Relaxed structures: Ba2ZnO3

In Ba2ZnO3, one Zn atom in 4 was replaced by Sb or Bi. All runs used one cell of 24 atoms, in which the atoms and the lattice relaxed.

Ba2ZnO3 (C2/c), relaxed in r2SCAN:
{"group": "C2/c", "cell": {"a": 5.85, "b": 11.374, "c": 12.583, "beta": 93.3}, "sites": [["Ba", "8f", 0.2337, 0.2051, 0.8474], ["Ba", "8f", 0.2409, 0.1038, 0.425], ["O", "4e", 0, 0.0031, 0.75], ["O", "4e", 0, 0.4062, 0.75], ["O", "8f", 0.1817, 0.3297, 0.3669], ["O", "8f", 0.2271, 0.0985, 0.0352], ["Zn", "8f", 0.2294, 0.4983, 0.3362]]}

Ba2ZnO3 (C2/c), relaxed in r2SCAN+rVV10:
{"group": "C2/c", "cell": {"a": 5.798, "b": 11.324, "c": 12.554, "beta": 93.43}, "sites": [["Ba", "8f", 0.2323, 0.2049, 0.8472], ["Ba", "8f", 0.2419, 0.104, 0.425], ["O", "4e", 0, 0.0016, 0.75], ["O", "4e", 0, 0.4048, 0.75], ["O", "8f", 0.1835, 0.3296, 0.3667], ["O", "8f", 0.2289, 0.0987, 0.0347], ["Zn", "8f", 0.2289, 0.4985, 0.3364]]}

Ba2ZnO3 (C2/c), relaxed in PBE0-1/3:
{"group": "C2/c", "cell": {"a": 5.864, "b": 11.337, "c": 12.506, "beta": 93.24}, "sites": [["Ba", "8f", 0.2345, 0.2055, 0.3476], ["Ba", "8f", 0.2394, 0.1039, 0.925], ["O", "4e", 0, 0.005, 0.25], ["O", "4e", 0, 0.4067, 0.25], ["O", "8f", 0.1776, 0.3296, 0.8674], ["O", "8f", 0.2235, 0.0984, 0.535], ["Zn", "8f", 0.23, 0.4982, 0.836]]}

Sb substituting for Zn in Ba2ZnO3 (C2/c), 1 in 4, relaxed in r2SCAN (doubtful: the cells may be in different spin or electronic states, so their differences needn't come from the stated change):
24
Lattice="-5.8896 0.0766 -0.0774 -3.0193 5.8268 -0.073 0.6381 0.0664 -12.6938" pbc="T T T"
O -6.913 4.731 -12.248
Ba -3.724 4.645 -11.737
O -3.431 2.04 -11.014
Ba -0.861 2.421 -10.761
Zn -6.72 5.92 -10.695
O -5.383 0.189 -9.572
O -5.462 4.807 -9.611
Zn -1.17 0.077 -8.453
Ba -4.143 2.46 -8.373
O -1.506 2.02 -8.106
Ba -7.13 4.746 -7.419
O -4.061 4.755 -6.925
O -4.368 1.217 -5.989
Ba -1.152 1.294 -5.483
O -7.16 4.034 -4.813
Ba -3.968 3.461 -4.647
Zn -4.141 0.125 -4.319
O -2.882 1.42 -3.336
O -5.864 0.376 -3.161
Sb -4.812 5.61 -2.31
Ba -7.449 3.476 -2.015
O -4.067 3.777 -1.553
Ba -4.479 1.232 -0.95
O -1.277 1.054 -0.646

Sb substituting for Zn in Ba2ZnO3 (C2/c), 1 in 4, relaxed in PBEsol:
24
Lattice="-5.8368 0.0728 -0.0649 -2.989 5.7789 -0.0659 0.6576 0.0655 -12.5629" pbc="T T T"
O -6.831 4.687 -12.127
Ba -3.661 4.606 -11.604
O -3.367 2.036 -10.897
Ba -0.823 2.399 -10.646
Zn -6.626 5.873 -10.578
O -5.316 0.208 -9.465
O -5.392 4.732 -9.501
Zn -1.15 0.078 -8.358
Ba -4.087 2.438 -8.279
O -1.486 2.016 -8.014
Ba -7.054 4.704 -7.331
O -3.996 4.71 -6.83
O -4.316 1.211 -5.933
Ba -1.122 1.285 -5.421
O -7.071 3.973 -4.759
Ba -3.924 3.436 -4.592
Zn -4.079 0.109 -4.277
O -2.843 1.431 -3.292
O -5.795 0.34 -3.122
Sb -4.778 5.568 -2.269
Ba -7.392 3.456 -1.971
O -4.051 3.714 -1.521
Ba -4.447 1.222 -0.929
O -1.258 1.071 -0.609

Sb substituting for Zn in Ba2ZnO3 (C2/c), 1 in 4, relaxed in r2SCAN+rVV10 (doubtful: the cells may be in different spin or electronic states, so their differences needn't come from the stated change):
24
Lattice="-5.8242 0.0707 -0.0683 -2.9802 5.8034 -0.0667 0.6501 0.0634 -12.6546" pbc="T T T"
O -6.786 4.705 -12.21
Ba -3.673 4.622 -11.698
O -3.388 2.029 -10.971
Ba -0.819 2.404 -10.732
Zn -6.619 5.888 -10.651
O -5.382 4.76 -9.57
O -5.31 0.166 -9.536
Zn -1.149 0.072 -8.424
Ba -4.092 2.446 -8.338
O -1.464 2.011 -8.081
Ba -7.031 4.715 -7.382
O -4.017 4.733 -6.888
O -4.295 1.205 -5.966
Ba -1.142 1.289 -5.467
O -7.053 4.005 -4.784
Ba -3.937 3.449 -4.619
Zn -4.082 0.116 -4.298
O -2.838 1.429 -3.314
O -5.791 0.375 -3.141
Sb -4.76 5.597 -2.298
Ba -7.344 3.459 -1.999
O -4.025 3.76 -1.549
Ba -4.423 1.23 -0.932
O -1.273 1.053 -0.628

Sb substituting for Zn in Ba2ZnO3 (C2/c), 1 in 4, relaxed in HSE06 (doubtful: the cells may be in different spin or electronic states, so their differences needn't come from the stated change):
24
Lattice="-5.9328 0.0812 -0.0838 -3.0461 5.8161 -0.0789 0.6285 0.0718 -12.6546" pbc="T T T"
O -7.024 4.726 -12.218
Ba -3.747 4.639 -11.705
O -3.438 2.049 -10.996
Ba -0.894 2.434 -10.717
Zn -6.789 5.922 -10.674
O -5.436 0.232 -9.553
O -5.52 4.812 -9.593
Zn -1.186 0.083 -8.43
Ba -4.173 2.465 -8.349
O -1.56 2.026 -8.073
Ba -7.205 4.749 -7.403
O -4.071 4.746 -6.911
O -4.43 1.229 -5.977
Ba -1.146 1.295 -5.46
O -7.238 4.027 -4.829
Ba -3.967 3.455 -4.644
Zn -4.179 0.131 -4.311
O -2.899 1.41 -3.329
O 0.013 0.261 -3.074
Sb -4.844 5.591 -2.3
Ba -7.533 3.48 -2.006
O -4.1 3.772 -1.545
Ba -4.524 1.229 -0.967
O -1.269 1.047 -0.664

Bi substituting for Zn in Ba2ZnO3 (C2/c), 1 in 4, spin-polarized, relaxed in r2SCAN:
24
Lattice="-6.0543 0.0562 -0.0033 -3.0826 5.8053 -0.0558 0.8172 0.112 -12.6996" pbc="T T T"
O -7.068 4.723 -12.152
Ba -3.715 4.631 -11.622
O -3.406 2.047 -10.954
Ba -0.817 2.442 -10.736
Zn -6.804 5.92 -10.622
O -5.438 0.22 -9.515
O -5.495 4.857 -9.529
Zn -1.061 0.119 -8.424
Ba -4.11 2.47 -8.334
O -1.447 2.045 -8.063
Ba -7.192 4.742 -7.37
O -3.893 4.764 -6.909
O -4.396 1.249 -6.016
Ba -1.019 1.327 -5.439
O -6.733 4.061 -4.773
Ba -4.103 3.518 -4.667
Zn -4.122 0.164 -4.345
O -2.883 1.534 -3.441
O -8.802 5.861 -3.273
Bi -5.03 5.606 -2.205
Ba -1.808 3.464 -1.913
O -4.353 3.626 -1.385
Ba -4.781 1.204 -0.903
O -1.362 1.088 -0.514

Bi substituting for Zn in Ba2ZnO3 (C2/c), 1 in 4, spin-polarized, relaxed in PBEsol:
24
Lattice="-6.0032 0.0522 -0.0056 -3.0531 5.7604 -0.0554 0.8056 0.1097 -12.5601" pbc="T T T"
O -7.017 4.678 -12.037
Ba -3.67 4.597 -11.503
O -3.362 2.039 -10.839
Ba -0.803 2.424 -10.62
Zn -6.735 5.871 -10.513
O -5.396 0.24 -9.415
O -5.45 4.778 -9.426
Zn -1.068 0.116 -8.331
Ba -4.082 2.45 -8.252
O -1.463 2.036 -7.967
Ba -7.15 4.703 -7.292
O -3.852 4.721 -6.821
O -4.385 1.236 -5.958
Ba -1.018 1.315 -5.388
O -6.684 4.008 -4.724
Ba -4.079 3.483 -4.615
Zn -4.089 0.152 -4.295
O -2.858 1.533 -3.409
O -8.744 5.804 -3.211
Bi -4.971 5.567 -2.188
Ba -1.78 3.438 -1.894
O -4.297 3.586 -1.38
Ba -4.729 1.193 -0.887
O -1.328 1.099 -0.488

Bi substituting for Zn in Ba2ZnO3 (C2/c), 1 in 4, spin-polarized, relaxed in r2SCAN+rVV10:
24
Lattice="-5.9737 0.0569 -0.0029 -3.0423 5.7932 -0.0554 0.8071 0.1116 -12.6595" pbc="T T T"
O -6.934 4.711 -12.124
Ba -3.676 4.627 -11.602
O -3.371 2.048 -10.918
Ba -0.786 2.437 -10.712
Zn -6.704 5.907 -10.589
O -5.36 0.205 -9.482
O -5.418 4.824 -9.5
Zn -1.051 0.12 -8.397
Ba -4.07 2.471 -8.311
O -1.416 2.047 -8.043
Ba -7.088 4.731 -7.345
O -3.877 4.76 -6.875
O -4.323 1.245 -5.997
Ba -1.032 1.328 -5.426
O -6.698 4.042 -4.737
Ba -4.042 3.511 -4.641
Zn -4.078 0.166 -4.327
O -2.853 1.534 -3.417
O -5.668 0.097 -3.185
Bi -4.958 5.589 -2.217
Ba -1.744 3.443 -1.911
O -4.281 3.617 -1.394
Ba -4.689 1.201 -0.892
O -1.346 1.085 -0.517

Bi substituting for Zn in Ba2ZnO3 (C2/c), 1 in 4, spin-polarized, relaxed in PBE0-1/3:
24
Lattice="-6.0986 0.0487 -0.0175 -3.0984 5.7674 -0.0596 0.7935 0.1056 -12.6211" pbc="T T T"
O -7.173 4.676 -12.089
Ba -3.734 4.587 -11.548
O -3.419 2.024 -10.898
Ba -0.854 2.423 -10.671
Zn -6.872 5.871 -10.569
O -5.505 0.231 -9.479
O -5.551 4.823 -9.479
Zn -1.088 0.111 -8.376
Ba -4.145 2.446 -8.291
O -1.508 2.025 -8.005
Ba -7.281 4.698 -7.336
O -3.893 4.72 -6.876
O -4.484 1.237 -5.985
Ba -1.022 1.318 -5.398
O -6.757 4.032 -4.777
Ba -4.158 3.482 -4.658
Zn -4.164 0.158 -4.322
O -2.908 1.517 -3.427
O -8.861 5.803 -3.248
Bi -5.061 5.556 -2.193
Ba -1.856 3.448 -1.91
O -4.37 3.613 -1.369
Ba -4.831 1.197 -0.924
O -1.347 1.063 -0.55

Bi substituting for Zn in Ba2ZnO3 (C2/c), 1 in 4, spin-polarized, relaxed in HSE06:
24
Lattice="-6.1278 0.0462 -0.0158 -3.1107 5.78 -0.0592 0.801 0.107 -12.6488" pbc="T T T"
O -7.213 4.684 -12.114
Ba -3.743 4.596 -11.571
O -3.429 2.029 -10.92
Ba -0.86 2.428 -10.69
Zn -6.9 5.883 -10.592
O -5.532 0.237 -9.5
O -5.575 4.83 -9.497
Zn -1.094 0.11 -8.393
Ba -4.156 2.448 -8.308
O -1.519 2.029 -8.018
Ba -7.318 4.708 -7.351
O -3.898 4.726 -6.891
O -4.508 1.24 -5.999
Ba -1.016 1.32 -5.413
O -6.77 4.04 -4.794
Ba -4.18 3.488 -4.671
Zn -4.177 0.155 -4.332
O -2.912 1.523 -3.443
O -8.892 5.803 -3.254
Bi -5.079 5.575 -2.194
Ba -1.872 3.46 -1.909
O -4.395 3.615 -1.371
Ba -4.861 1.199 -0.922
O -1.351 1.074 -0.538
